Computed properties of Cs2TcFCl5 (I4mm)

This crystal was modelled from K2TcFCl5 (I4mm) by replacing K by Cs.

The geometry is from r2SCAN (our DFT code, 500 eV cutoff) under symmetry constraints. Values from PBEsol (our DFT code), r2SCAN+SOC (our DFT code) and the machine-learned potential SevenNet-0 follow a separate relaxation.

Computing times, on virtual CPUs of a shared AMD EPYC server
Method | k-points | One run
r2SCAN (our DFT code) | 6×6×6 | 84 s on 1 CPU
r2SCAN (VASP) | 6×6×6 | not given
PBEsol (our DFT code) | 6×6×6 | 59 s on 1 CPU
TASK (VASP) | 6×6×6 | not given
r2SCAN+SOC (our DFT code) | 6×6×6 | 2.3 min on 2 CPUs
SevenNet-0 | n/a | under 1 s on 1 CPU
One run is the wall time to compute the 9-atom cell from scratch, at fixed geometry with those k-points, plus any analysis of its bands, orbitals and charges, which differs between methods.

The density of states is a broadened average over interpolated bands, and can be 20% or more from the value at the Fermi level itself.

The crystal is tetragonal (I4mm). Its primitive cell in extended XYZ format, in Å:
9
Lattice="-3.6344 3.6344 5.0283 3.6344 -3.6344 5.0283 3.6344 3.6344 -5.0283" pbc="T T T"
F 0 0 5.655
Cl 0 0 9.886
Cl -1.674 1.674 7.521
Cl 1.674 1.674 7.521
Cl 1.674 -1.674 7.521
Cl 1.961 1.961 2.493
Cs 3.634 0 5.016
Cs 0 3.634 5.016
Tc 0 0 7.563

Property | r2SCAN | PBEsol | r2SCAN+SOC | SevenNet-0
Formation energy (eV/atom) | −1.716 | −1.537 | −1.723 | −1.603
Volume per atom (Å³) | 29.52 | 28.05 | 29.59 | 31.48
Bulk modulus (GPa) | n/a | 11 | n/a | n/a
Density of states at E_F (states/eV per atom) | 1.61 | 1.59 | 1.42 | n/a
Shear modulus (GPa) | n/a | 6 | n/a | n/a
Debye temperature from elasticity (K) | n/a | 137 | n/a | n/a

It has no band gap in r2SCAN, and the states at the Fermi level are mainly Tc d. The hybrid HSE06 in our DFT code has no result, as its electronic state failed the program's own checks. The hybrid HSEsol in our DFT code has no result, as its electronic state failed the program's own checks.

At 0 K, PBEsol finds no imaginary vibration at the zone centre, though SevenNet-0 finds a vibration that is very soft or unstable.